Trigonal CaTiH4 from first principles

CaTiH4 was modelled from SrTiH4 (R-3m; itself made from PuH2 by substitution) by replacing Sr by Ca.

The geometry is from PBEsol (our DFT code, 420 eV cutoff) under symmetry constraints. Values from the hybrid HSE06 (our DFT code), the machine-learned potential MACE-MPA-0 and r2SCAN (our DFT code) follow a separate relaxation.

Computing times, on virtual CPUs of a shared AMD EPYC server
Method | k-points | One run
PBEsol (our DFT code) | 11×11×11 | 18 s on 1 CPU
r2SCAN (our DFT code) | 11×11×11 | 16 s on 1 CPU
HSE06 (our DFT code) | 9×9×9 | 48 s on 2 CPUs
HISS (our DFT code) | 9×9×9 | 54 s on 2 CPUs
RPA@r2SCAN (VASP) | n/a | not given
MACE-MPA-0 | n/a | under 1 s on 1 CPU
One run is the wall time to compute the 6-atom cell from scratch, at fixed geometry with those k-points, plus any analysis of its bands, orbitals and charges, which differs between methods. The RPA's time for a cell covers about twenty starts of its program, on the primitive cell and several k-meshes, which count as one run.

HSE06 tends to make a metal's bands too wide and its moments too large, so a GGA is often nearer to measurement. The density of states is a broadened average over interpolated bands, and can be 20% or more from the value at the Fermi level itself.

The crystal is trigonal (R-3m). Its primitive cell in fractional coordinates:
a, b, c = 3.344, 3.344, 5.987 Å; α, β, γ = 106.22°, 106.22°, 60°
H 0.3614 0.3614 0.0844
H 0.1093 0.1093 0.3279
H 0.8907 0.8907 0.6721
H 0.6385 0.6385 0.9156
Ti 0 0 0
Ca 0.5 0.5 0.5

At 0 K, PBEsol finds no imaginary vibration at the zone centre. The RPA's numerical error is about 5 meV per atom in a crystal with a clear gap and 15 in one without, or at times three times that, so it doesn't resolve smaller differences. In RPA@r2SCAN (VASP), at the PBEsol geometry and so with some strain energy, this crystal's formation energy from the elements is −0.419 eV/atom.

Property | PBEsol | HSE06 | MACE-MPA-0 | r2SCAN
Formation energy (eV/atom) | −0.503 | −0.458 | −0.485 | −0.495
Volume per atom (Å³) | 9.15 | 9.30 | 9.29 | 9.39
Bulk modulus (GPa) | 86 | 85 | 68 | 83
Density of states at E_F (states/eV per atom) | 0.29 | 0.16 | n/a | 0.28
Shear modulus (GPa) | 49 | 58 | 45 | 54
Debye temperature from elasticity (K) | 664 | 723 | 635 | 700
Highest phonon at Γ (cm⁻¹) | 1493 | 1503 | 1439 | 1478

It has no band gap in PBEsol, and the states at the Fermi level are mainly Ti d. It has none in HSE06 or HISS either.